Relaxed structures: NbS2Br2

Sheets with different numbers of (001) layers were taken from layered NbS2Br2, stacked as in the bulk. Each sheet stands free in vacuum, and its atoms and in-plane lattice relaxed.

NbS2Br2 (C2/m), relaxed in HSE06+D3 (VASP):
{"group": "C2/m", "cell": {"a": 6.579, "b": 11.287, "c": 7.111, "beta": 110.69}, "sites": [["Br", "8j", 0.2262, 0.2039, 0.7705], ["Nb", "4g", 0, 0.1253, 0], ["S", "4i", 0.1441, 0, 0.3027], ["S", "4i", 0.1751, 0.5, 0.8702]]}

NbS2Br2 (C2/m), relaxed in rVV10 (our DFT code):
{"group": "C2/m", "cell": {"a": 6.644, "b": 11.523, "c": 6.894, "beta": 110.21}, "sites": [["Br", "8j", 0.2311, 0.2032, 0.7593], ["Nb", "4g", 0, 0.1255, 0], ["S", "4i", 0.1422, 0, 0.3184], ["S", "4i", 0.1719, 0.5, 0.8636]]}

NbS2Br2 (C2/m), relaxed in r2SCAN+D3(BJ) (our DFT code):
{"group": "C2/m", "cell": {"a": 6.592, "b": 11.358, "c": 6.922, "beta": 110.26}, "sites": [["Br", "8j", 0.2297, 0.2036, 0.7636], ["Nb", "4g", 0, 0.1256, 0], ["S", "4i", 0.1423, 0, 0.3129], ["S", "4i", 0.1738, 0.5, 0.866]]}

A sheet of NbS2Br2 (C2/m), 1 layer, relaxed in HSE06+D3 (VASP):
10
Lattice="6.5342 -0.0402 0 -3.2955 5.7154 0 0 0 17.1204" pbc="T T F"
S -0.096 0.167 6.546
Br 2.275 2.741 7.023
Br -0.273 5.079 7.023
S -0.906 1.571 7.704
Nb 1.225 0.707 8.56
Nb 2.013 4.969 8.56
S -2.39 4.145 9.416
Br 3.512 0.596 10.097
Br 0.964 2.934 10.097
S -3.199 5.548 10.575

A sheet of NbS2Br2 (C2/m), 1 layer, relaxed in rVV10 (our DFT code):
10
Lattice="6.6394 -0.0156 0 -3.3267 5.7695 0 0 0 17.1204" pbc="T T F"
S -0.097 0.168 6.503
Br 2.341 2.77 6.989
Br -0.257 5.116 6.989
S -0.927 1.608 7.69
Nb 1.251 0.721 8.56
Nb 2.061 5.032 8.56
S -2.4 4.162 9.43
Br 3.57 0.638 10.131
Br 0.972 2.984 10.131
S -3.23 5.601 10.617

A sheet of NbS2Br2 (C2/m), 1 layer, relaxed in r2SCAN+D3(BJ) (our DFT code):
10
Lattice="6.5649 -0.0334 0 -3.305 5.7319 0 0 0 17.1204" pbc="T T F"
S -0.099 0.171 6.529
Br 2.298 2.746 7.013
Br -0.268 5.086 7.013
S -0.915 1.587 7.702
Nb 1.235 0.712 8.56
Nb 2.025 4.986 8.56
S -2.39 4.145 9.418
Br 3.528 0.613 10.108
Br 0.962 2.952 10.108
S -3.206 5.561 10.591

A sheet of NbS2Br2 (C2/m), 2 layers, relaxed in HSE06+D3 (VASP):
20
Lattice="6.532 -0.036 0 -3.2908 5.7073 0 0 0 23.5903" pbc="T T F"
S -0.084 0.145 6.43
Br 2.291 2.717 6.907
Br -0.258 5.05 6.907
S -0.893 1.549 7.588
Nb 1.238 0.685 8.444
Nb 2.029 4.943 8.444
S -2.372 4.114 9.305
Br 3.52 0.578 9.974
Br 0.977 2.915 9.974
S -3.183 5.52 10.459
S -1.289 2.236 13.132
Br 1.831 1.434 13.616
Br 1.083 4.805 13.616
S -2.1 3.641 14.285
Nb 4.113 1.328 15.146
Nb 0.031 2.777 15.146
S -0.288 0.5 16.002
Br 2.318 2.67 16.683
Br -0.231 5.003 16.683
S -1.097 1.903 17.16

A sheet of NbS2Br2 (C2/m), 2 layers, relaxed in rVV10 (our DFT code):
20
Lattice="6.6442 -0.0082 0 -3.3227 5.7626 0 0 0 23.5903" pbc="T T F"
S -0.09 0.157 6.494
Br 2.354 2.76 6.98
Br -0.247 5.1 6.98
S -0.921 1.597 7.679
Nb 1.257 0.712 8.55
Nb 2.075 5.023 8.55
S -2.39 4.146 9.431
Br 3.57 0.641 10.11
Br 0.978 2.986 10.11
S -3.223 5.589 10.611
S -1.293 2.242 12.979
Br 1.881 1.419 13.481
Br 1.151 4.837 13.481
S -2.125 3.685 14.159
Nb 4.194 1.348 15.04
Nb 0.054 2.8 15.04
S -0.272 0.471 15.911
Br 2.376 2.723 16.61
Br -0.225 5.062 16.61
S -1.102 1.912 17.097

A sheet of NbS2Br2 (C2/m), 2 layers, relaxed in r2SCAN+D3(BJ) (our DFT code):
20
Lattice="6.565 -0.0262 0 -3.2987 5.721 0 0 0 23.5903" pbc="T T F"
S -0.09 0.157 6.511
Br 2.312 2.731 6.994
Br -0.256 5.062 6.994
S -0.907 1.573 7.683
Nb 1.243 0.699 8.541
Nb 2.039 4.969 8.541
S -2.377 4.123 9.409
Br 3.529 0.608 10.078
Br 0.973 2.945 10.078
S -3.196 5.543 10.574
S -1.287 2.232 13.017
Br 1.852 1.42 13.513
Br 1.11 4.803 13.513
S -2.106 3.652 14.181
Nb 4.138 1.328 15.05
Nb 0.044 2.779 15.05
S -0.277 0.48 15.908
Br 2.338 2.687 16.596
Br -0.23 5.017 16.596
S -1.094 1.897 17.08

A sheet of NbS2Br2 (C2/m), 3 layers, relaxed in HSE06+D3 (VASP):
30
Lattice="6.5316 -0.0352 0 -3.2899 5.7058 0 0 0 30.0602" pbc="T T F"
S -0.074 0.128 6.319
Br 2.301 2.699 6.795
Br -0.247 5.032 6.795
S -0.883 1.531 7.477
Nb 1.248 0.667 8.333
Nb 2.039 4.925 8.333
S -2.362 4.096 9.193
Br 3.529 0.562 9.863
Br 0.987 2.898 9.863
S -3.172 5.501 10.347
S -1.276 2.212 13.016
Br 1.843 1.41 13.501
Br 1.098 4.782 13.501
S -2.086 3.618 14.168
Nb 4.126 1.306 15.03
Nb 0.044 2.754 15.03
S -0.275 0.478 15.892
Br 2.327 2.651 16.559
Br -0.218 4.985 16.559
S -1.086 1.884 17.044
S -2.48 4.301 19.713
Br 3.182 1.163 20.198
Br 0.641 3.499 20.198
S 0 0 20.867
Nb 2.922 3.393 21.727
Nb -1.159 4.841 21.727
S -1.479 2.564 22.583
Br 1.869 1.362 23.265
Br 1.127 4.735 23.265
S -2.288 3.968 23.742

A sheet of NbS2Br2 (C2/m), 3 layers, relaxed in rVV10 (our DFT code):
30
Lattice="6.6475 -0.0036 0 -3.3204 5.7585 0 0 0 30.0602" pbc="T T F"
S -0.089 0.154 6.509
Br 2.36 2.758 6.996
Br -0.242 5.094 6.996
S -0.92 1.595 7.696
Nb 1.26 0.71 8.566
Nb 2.082 5.02 8.566
S -2.386 4.138 9.446
Br 3.573 0.641 10.124
Br 0.983 2.984 10.124
S -3.219 5.582 10.627
S -1.285 2.229 12.97
Br 1.888 1.406 13.473
Br 1.165 4.825 13.473
S -2.118 3.674 14.148
Nb 4.203 1.341 15.03
Nb 0.061 2.789 15.03
S -0.265 0.46 15.912
Br 2.376 2.725 16.587
Br -0.221 5.063 16.587
S -1.099 1.905 17.09
S -2.485 4.31 19.433
Br 3.281 1.147 19.936
Br 0.691 3.489 19.936
S -3.318 5.754 20.614
Nb 3.004 3.42 21.495
Nb -1.138 4.869 21.495
S -1.464 2.539 22.365
Br 1.904 1.372 23.064
Br 1.185 4.794 23.064
S -2.295 3.979 23.551

A sheet of NbS2Br2 (C2/m), 3 layers, relaxed in r2SCAN+D3(BJ) (our DFT code):
30
Lattice="6.5653 -0.0237 0 -3.2968 5.7177 0 0 0 30.0602" pbc="T T F"
S -0.089 0.154 6.497
Br 2.315 2.727 6.98
Br -0.252 5.056 6.98
S -0.905 1.57 7.669
Nb 1.245 0.696 8.527
Nb 2.043 4.965 8.527
S -2.373 4.116 9.395
Br 3.531 0.605 10.064
Br 0.976 2.941 10.064
S -3.192 5.536 10.56
S -1.278 2.216 12.998
Br 1.859 1.403 13.495
Br 1.123 4.788 13.495
S -2.097 3.637 14.16
Nb 4.147 1.316 15.03
Nb 0.052 2.765 15.03
S -0.27 0.467 15.9
Br 2.34 2.678 16.566
Br -0.221 5.01 16.566
S -1.089 1.889 17.062
S -2.471 4.286 19.501
Br 3.222 1.139 19.996
Br 0.668 3.476 19.996
S -3.29 5.706 20.665
Nb 2.954 3.385 21.533
Nb -1.141 4.834 21.533
S -1.462 2.535 22.391
Br 1.883 1.354 23.08
Br 1.153 4.742 23.08
S -2.278 3.951 23.563
